Relaxed structures: SrAg2Sn2

In SrAg2Sn2, every Ag atom was replaced by Mg, Rh or Pd. Each began in the structure of SrAg2Sn2, and the atoms and the lattice relaxed within its symmetry.

SrAg2Sn2 (I4/mmm), relaxed in r2SCAN (our DFT code):
{"group": "I4/mmm", "cell": {"a": 4.712, "c": 11.565}, "sites": [["Ag", "4d", 0, 0.5, 0.25], ["Sn", "4e", 0, 0, 0.3781], ["Sr", "2a", 0, 0, 0]]}

SrAg2Sn2 (I4/mmm), relaxed in r2SCAN+SOC (our DFT code):
{"group": "I4/mmm", "cell": {"a": 4.708, "c": 11.566}, "sites": [["Ag", "4d", 0, 0.5, 0.25], ["Sn", "4e", 0, 0, 0.3781], ["Sr", "2a", 0, 0, 0]]}

SrAg2Sn2 (I4/mmm), relaxed in TM (VASP):
{"group": "I4/mmm", "cell": {"a": 4.631, "c": 11.571}, "sites": [["Ag", "4d", 0, 0.5, 0.25], ["Sn", "4e", 0, 0, 0.38], ["Sr", "2a", 0, 0, 0]]}

SrAg2Sn2 (I4/mmm), relaxed in rev-vdW-DF2 (CP2K):
{"group": "I4/mmm", "cell": {"a": 4.772, "c": 11.693}, "sites": [["Ag", "4d", 0, 0.5, 0.25], ["Sn", "4e", 0, 0, 0.3783], ["Sr", "2a", 0, 0, 0]]}

SrMg2Sn2 (I4/mmm), relaxed in r2SCAN+SOC (our DFT code):
{"group": "I4/mmm", "cell": {"a": 4.766, "c": 12.385}, "sites": [["Mg", "4d", 0, 0.5, 0.25], ["Sn", "4e", 0, 0, 0.3836], ["Sr", "2a", 0, 0, 0]]}

SrMg2Sn2 (I4/mmm), relaxed in TM (VASP):
{"group": "I4/mmm", "cell": {"a": 4.703, "c": 12.36}, "sites": [["Mg", "4d", 0, 0.5, 0.25], ["Sn", "4e", 0, 0, 0.3848], ["Sr", "2a", 0, 0, 0]]}

SrRh2Sn2 (I4/mmm), relaxed in TM (VASP):
{"group": "I4/mmm", "cell": {"a": 4.408, "c": 11.395}, "sites": [["Rh", "4d", 0, 0.5, 0.25], ["Sn", "4e", 0, 0, 0.3712], ["Sr", "2a", 0, 0, 0]]}

SrRh2Sn2 (I4/mmm), relaxed in rev-vdW-DF2 (CP2K):
{"group": "I4/mmm", "cell": {"a": 4.496, "c": 11.635}, "sites": [["Rh", "4d", 0, 0.5, 0.25], ["Sn", "4e", 0, 0, 0.3696], ["Sr", "2a", 0, 0, 0]]}

SrPd2Sn2 (I4/mmm), unstable to distortion according to a learned potential, relaxed in PBEsol (our DFT code):
{"group": "I4/mmm", "cell": {"a": 4.665, "c": 10.716}, "sites": [["Pd", "4d", 0, 0.5, 0.25], ["Sn", "4e", 0, 0, 0.3642], ["Sr", "2a", 0, 0, 0]]}

SrPd2Sn2 (I4/mmm), unstable to distortion according to a learned potential, relaxed in r2SCAN+SOC (our DFT code):
{"group": "I4/mmm", "cell": {"a": 4.697, "c": 10.826}, "sites": [["Pd", "4d", 0, 0.5, 0.25], ["Sn", "4e", 0, 0, 0.3637], ["Sr", "2a", 0, 0, 0]]}

SrPd2Sn2 (I4/mmm), unstable to distortion according to a learned potential, relaxed in TM (VASP):
{"group": "I4/mmm", "cell": {"a": 4.653, "c": 10.769}, "sites": [["Pd", "4d", 0, 0.5, 0.25], ["Sn", "4e", 0, 0, 0.3659], ["Sr", "2a", 0, 0, 0]]}

SrPd2Sn2 (I4/mmm), unstable to distortion according to a learned potential, relaxed in rev-vdW-DF2 (CP2K):
{"group": "I4/mmm", "cell": {"a": 4.786, "c": 10.84}, "sites": [["Pd", "4d", 0, 0.5, 0.25], ["Sn", "4e", 0, 0, 0.3636], ["Sr", "2a", 0, 0, 0]]}

SrRh2Sn2 (I4/mmm), held on the lattice of SrAg2Sn2, relaxed in r2SCAN (our DFT code):
{"group": "I4/mmm", "cell": {"a": 4.711, "c": 11.568}, "sites": [["Rh", "4d", 0, 0.5, 0.25], ["Sn", "4e", 0, 0, 0.3568], ["Sr", "2a", 0, 0, 0]]}

SrRh2Sn2 (I4/mmm), held on the lattice of SrAg2Sn2, relaxed in PBEsol (our DFT code):
{"group": "I4/mmm", "cell": {"a": 4.666, "c": 11.421}, "sites": [["Rh", "4d", 0, 0.5, 0.25], ["Sn", "4e", 0, 0, 0.3595], ["Sr", "2a", 0, 0, 0]]}

SrRh2Sn2 (I4/mmm), held on the lattice of SrAg2Sn2, relaxed in r2SCAN+SOC (our DFT code):
{"group": "I4/mmm", "cell": {"a": 4.708, "c": 11.565}, "sites": [["Rh", "4d", 0, 0.5, 0.25], ["Sn", "4e", 0, 0, 0.3572], ["Sr", "2a", 0, 0, 0]]}

SrRh2Sn2 (I4/mmm), held on the lattice of SrAg2Sn2, relaxed in TM (VASP):
{"group": "I4/mmm", "cell": {"a": 4.634, "c": 11.562}, "sites": [["Rh", "4d", 0, 0.5, 0.25], ["Sn", "4e", 0, 0, 0.3626], ["Sr", "2a", 0, 0, 0]]}

SrRh2Sn2 (I4/mmm), held on the lattice of SrAg2Sn2, relaxed in rev-vdW-DF2 (CP2K):
{"group": "I4/mmm", "cell": {"a": 4.772, "c": 11.693}, "sites": [["Rh", "4d", 0, 0.5, 0.25], ["Sn", "4e", 0, 0, 0.3602], ["Sr", "2a", 0, 0, 0]]}
